Relaxed structures: HfSSe

Biaxial strain was applied to HfSSe in the (0001) plane. Positive strain is tensile. The atoms and the rest of the lattice relaxed, so that the only stress is the imposed one.

HfSSe (P3m1), -0.5% biaxial strain in the (0001) plane, relaxed in PBE+D3(BJ) (VASP):
{"group": "P3m1", "cell": {"a": 3.638, "c": 5.936}, "sites": [["Hf", "1b", "1/3", "2/3", 0.9872], ["S", "1a", 0, 0, 0.7494], ["Se", "1c", "2/3", "1/3", 0.2634]]}

HfSSe (P3m1), +1% biaxial strain in the (0001) plane, other dimensions held, relaxed in PBE+D3(BJ) (VASP):
{"group": "P3m1", "cell": {"a": 3.692, "c": 5.925}, "sites": [["Hf", "1b", "1/3", "2/3", 0.9869], ["S", "1a", 0, 0, 0.7531], ["Se", "1c", "2/3", "1/3", 0.26]]}
